Relaxed structures: PdAl2

In PdAl2, one Pd atom in 8 was replaced by Li, Co or Ag. All runs used one cell of 24 atoms, in which the atoms and the lattice relaxed.

PdAl2 (Fm-3m), relaxed in r2SCAN+rVV10:
{"group": "Fm-3m", "cell": {"a": 5.89}, "sites": [["Al", "8c", 0.25, 0.25, 0.25], ["Pd", "4a", 0, 0, 0]]}

PdAl2 (Fm-3m), relaxed in HISS:
{"group": "Fm-3m", "cell": {"a": 5.896}, "sites": [["Al", "8c", 0.25, 0.25, 0.25], ["Pd", "4a", 0, 0, 0]]}

Li substituting for Pd in PdAl2 (Fm-3m), 1 in 8, relaxed in r2SCAN:
{"group": "Fm-3m", "cell": {"a": 11.818}, "sites": [["Al", "32f", 0.1246, 0.1246, 0.3754], ["Al", "32f", 0.127, 0.127, 0.127], ["Li", "4a", 0, 0, 0], ["Pd", "4b", 0, 0, 0.5], ["Pd", "24d", 0, 0.25, 0.25]]}

Li substituting for Pd in PdAl2 (Fm-3m), 1 in 8, relaxed in PBEsol:
{"group": "Fm-3m", "cell": {"a": 11.787}, "sites": [["Al", "32f", 0.1247, 0.1247, 0.3753], ["Al", "32f", 0.1266, 0.1266, 0.1266], ["Li", "4a", 0, 0, 0], ["Pd", "4b", 0, 0, 0.5], ["Pd", "24d", 0, 0.25, 0.25]]}

Li substituting for Pd in PdAl2 (Fm-3m), 1 in 8, relaxed in r2SCAN+rVV10:
{"group": "Fm-3m", "cell": {"a": 11.793}, "sites": [["Al", "32f", 0.1247, 0.1247, 0.3753], ["Al", "32f", 0.1267, 0.1267, 0.1267], ["Li", "4a", 0, 0, 0], ["Pd", "4b", 0, 0, 0.5], ["Pd", "24d", 0, 0.25, 0.25]]}

Li substituting for Pd in PdAl2 (Fm-3m), 1 in 8, relaxed in HSE06:
{"group": "Fm-3m", "cell": {"a": 11.819}, "sites": [["Al", "32f", 0.1246, 0.1246, 0.3754], ["Al", "32f", 0.127, 0.127, 0.127], ["Li", "4a", 0, 0, 0], ["Pd", "4b", 0, 0, 0.5], ["Pd", "24d", 0, 0.25, 0.25]]}

Li substituting for Pd in PdAl2 (Fm-3m), 1 in 8, relaxed in HISS:
{"group": "Fm-3m", "cell": {"a": 11.806}, "sites": [["Al", "32f", 0.1245, 0.1245, 0.3755], ["Al", "32f", 0.1274, 0.1274, 0.1274], ["Li", "4a", 0, 0, 0], ["Pd", "4b", 0, 0, 0.5], ["Pd", "24d", 0, 0.25, 0.25]]}

Co substituting for Pd in PdAl2 (Fm-3m), 1 in 8, relaxed in r2SCAN:
{"group": "Fm-3m", "cell": {"a": 11.736}, "sites": [["Al", "32f", 0.1193, 0.1193, 0.1193], ["Al", "32f", 0.1258, 0.1258, 0.3742], ["Co", "4a", 0, 0, 0], ["Pd", "4b", 0, 0, 0.5], ["Pd", "24d", 0, 0.25, 0.25]]}

Co substituting for Pd in PdAl2 (Fm-3m), 1 in 8, relaxed in PBEsol:
{"group": "Fm-3m", "cell": {"a": 11.709}, "sites": [["Al", "32f", 0.1195, 0.1195, 0.1195], ["Al", "32f", 0.1258, 0.1258, 0.3742], ["Co", "4a", 0, 0, 0], ["Pd", "4b", 0, 0, 0.5], ["Pd", "24d", 0, 0.25, 0.25]]}

Co substituting for Pd in PdAl2 (Fm-3m), 1 in 8, relaxed in r2SCAN+rVV10:
{"group": "Fm-3m", "cell": {"a": 11.712}, "sites": [["Al", "32f", 0.1193, 0.1193, 0.1193], ["Al", "32f", 0.1258, 0.1258, 0.3742], ["Co", "4a", 0, 0, 0], ["Pd", "4b", 0, 0, 0.5], ["Pd", "24d", 0, 0.25, 0.25]]}

Co substituting for Pd in PdAl2 (Fm-3m), 1 in 8, relaxed in HSE06:
{"group": "Fm-3m", "cell": {"a": 11.733}, "sites": [["Al", "32f", 0.1187, 0.1187, 0.1187], ["Al", "32f", 0.1259, 0.1259, 0.3741], ["Co", "4a", 0, 0, 0], ["Pd", "4b", 0, 0, 0.5], ["Pd", "24d", 0, 0.25, 0.25]]}

Co substituting for Pd in PdAl2 (Fm-3m), 1 in 8, relaxed in HISS:
{"group": "Fm-3m", "cell": {"a": 11.715}, "sites": [["Al", "32f", 0.1182, 0.1182, 0.1182], ["Al", "32f", 0.126, 0.126, 0.374], ["Co", "4a", 0, 0, 0], ["Pd", "4b", 0, 0, 0.5], ["Pd", "24d", 0, 0.25, 0.25]]}

Ag substituting for Pd in PdAl2 (Fm-3m), 1 in 8, relaxed in r2SCAN:
{"group": "Fm-3m", "cell": {"a": 11.842}, "sites": [["Ag", "4a", 0, 0, 0], ["Al", "32f", 0.1245, 0.1245, 0.3755], ["Al", "32f", 0.1282, 0.1282, 0.1282], ["Pd", "4b", 0, 0, 0.5], ["Pd", "24d", 0, 0.25, 0.25]]}

Ag substituting for Pd in PdAl2 (Fm-3m), 1 in 8, relaxed in PBEsol:
{"group": "Fm-3m", "cell": {"a": 11.811}, "sites": [["Ag", "4a", 0, 0, 0], ["Al", "32f", 0.1245, 0.1245, 0.3755], ["Al", "32f", 0.1281, 0.1281, 0.1281], ["Pd", "4b", 0, 0, 0.5], ["Pd", "24d", 0, 0.25, 0.25]]}

Ag substituting for Pd in PdAl2 (Fm-3m), 1 in 8, relaxed in r2SCAN+rVV10:
{"group": "Fm-3m", "cell": {"a": 11.817}, "sites": [["Ag", "4a", 0, 0, 0], ["Al", "32f", 0.1245, 0.1245, 0.3755], ["Al", "32f", 0.1281, 0.1281, 0.1281], ["Pd", "4b", 0, 0, 0.5], ["Pd", "24d", 0, 0.25, 0.25]]}

Ag substituting for Pd in PdAl2 (Fm-3m), 1 in 8, relaxed in HSE06:
{"group": "Fm-3m", "cell": {"a": 11.847}, "sites": [["Ag", "4a", 0, 0, 0], ["Al", "32f", 0.1243, 0.1243, 0.3757], ["Al", "32f", 0.1287, 0.1287, 0.1287], ["Pd", "4b", 0, 0, 0.5], ["Pd", "24d", 0, 0.25, 0.25]]}

Ag substituting for Pd in PdAl2 (Fm-3m), 1 in 8, relaxed in HISS:
{"group": "Fm-3m", "cell": {"a": 11.833}, "sites": [["Ag", "4a", 0, 0, 0], ["Al", "32f", 0.1243, 0.1243, 0.3757], ["Al", "32f", 0.1288, 0.1288, 0.1288], ["Pd", "4b", 0, 0, 0.5], ["Pd", "24d", 0, 0.25, 0.25]]}
